Computed properties of MgRhIn2 (Cmcm)

The starting structure is a calculated one from the Alexandria database (agm002344667).

r2SCAN: meta-GGA DFT (our DFT code), gave the structure
PBEsol: plane-wave DFT (our DFT code), relaxed for itself

Computing times, on virtual CPUs of a shared AMD EPYC server
Method | k-points | One run
r2SCAN (our DFT code) | 11×11×5 | 2.2 min on 1 CPU
r2SCAN (VASP) | 11×11×5 | not given
PBEsol (our DFT code) | 11×11×5 | 79 s on 1 CPU
MS-PBEl (VASP) | 11×11×5 | not given
r2SCAN (our DFT code, second run) | 11×11×5 | 66 s on 1 CPU
HSE06 (our DFT code) | 10×10×5 | 47 s on 12 CPUs
HSEsol (our DFT code) | 10×10×5 | 48 s on 12 CPUs
One run is the wall time to compute the 8-atom cell from scratch, at fixed geometry with those k-points, plus any analysis of its bands, orbitals and charges, which differs between methods.

The density of states is a broadened average over interpolated bands, and can be 20% or more from the value at the Fermi level itself.

Formation energy (eV/atom): r2SCAN gives −0.398, PBEsol gives −0.347
Volume per atom (Å³): r2SCAN gives 20.02, PBEsol gives 19.65
Bulk modulus (GPa): PBEsol gives 72
Density of states at E_F (states/eV per atom): r2SCAN gives 0.34, PBEsol gives 0.38
Shear modulus (GPa): PBEsol gives 18
Debye temperature from elasticity (K): PBEsol gives 192
Highest phonon at Γ (cm⁻¹): PBEsol gives 218

It has no band gap in r2SCAN, and the states at the Fermi level are mainly In p and Rh d. It has none in HSE06 or HSEsol either. The machine-learned potential PET-OMat-S has no result, as it relaxes the parent to another structure.

At 0 K, PBEsol finds no imaginary vibration at the zone centre.

{"space_group": "Cmcm (No. 63)", "abc_angstrom": [3.891, 9.825, 8.379], "angles": [90, 90, 90], "sites": [["Mg", "4c", 0, 0.0569, 0.75], ["Rh", "4c", 0, 0.2354, 0.25], ["In", "8f", 0, 0.6416, 0.0535]]}